Relaxed structures: Fe2PtNi

In Fe2PtNi, every Fe atom was replaced by Mn, Co or Ru. Each began in the structure of Fe2PtNi, and the atoms and the lattice relaxed within its symmetry.

Fe2PtNi (P4/mmm), spin-polarized, relaxed in RPBE (SIESTA):
{"group": "P4/mmm", "cell": {"a": 3.724, "c": 3.783}, "sites": [["Fe", "2f", 0, 0.5, 0], ["Ni", "1b", 0, 0, 0.5], ["Pt", "1d", 0.5, 0.5, 0.5]]}

Mn2PtNi (P4/mmm), spin-polarized, not the ground state, relaxed in RPBE (SIESTA) (doubtful: it relaxed to a cell whose proportions differ from the given one's by over 8%):
{"group": "P4/mmm", "cell": {"a": 4.151, "c": 3.341}, "sites": [["Mn", "2f", 0, 0.5, 0], ["Ni", "1b", 0, 0, 0.5], ["Pt", "1d", 0.5, 0.5, 0.5]]}

Co2PtNi (P4/mmm), spin-polarized, relaxed in PBEsol (VASP):
{"group": "P4/mmm", "cell": {"a": 3.58, "c": 3.654}, "sites": [["Co", "2f", 0, 0.5, 0], ["Ni", "1b", 0, 0, 0.5], ["Pt", "1d", 0.5, 0.5, 0.5]]}

Co2PtNi (P4/mmm), spin-polarized, relaxed in RPBE (SIESTA):
{"group": "P4/mmm", "cell": {"a": 3.656, "c": 3.751}, "sites": [["Co", "2f", 0, 0.5, 0], ["Ni", "1b", 0, 0, 0.5], ["Pt", "1d", 0.5, 0.5, 0.5]]}

Ru2PtNi (P4/mmm), relaxed in RPBE (SIESTA):
{"group": "P4/mmm", "cell": {"a": 3.776, "c": 3.896}, "sites": [["Ni", "1b", 0, 0, 0.5], ["Pt", "1d", 0.5, 0.5, 0.5], ["Ru", "2f", 0, 0.5, 0]]}

Ru2PtNi (P4/mmm), held on the lattice of Fe2PtNi, spin-polarized, relaxed in PBEsol (VASP):
{"group": "P4/mmm", "cell": {"a": 3.632, "c": 3.679}, "sites": [["Ni", "1b", 0, 0, 0.5], ["Pt", "1d", 0.5, 0.5, 0.5], ["Ru", "2f", 0, 0.5, 0]]}

Ru2PtNi (P4/mmm), held on the lattice of Fe2PtNi, spin-polarized, relaxed in RPBE (SIESTA):
{"group": "P4/mmm", "cell": {"a": 3.725, "c": 3.78}, "sites": [["Ni", "1b", 0, 0, 0.5], ["Pt", "1d", 0.5, 0.5, 0.5], ["Ru", "2f", 0, 0.5, 0]]}
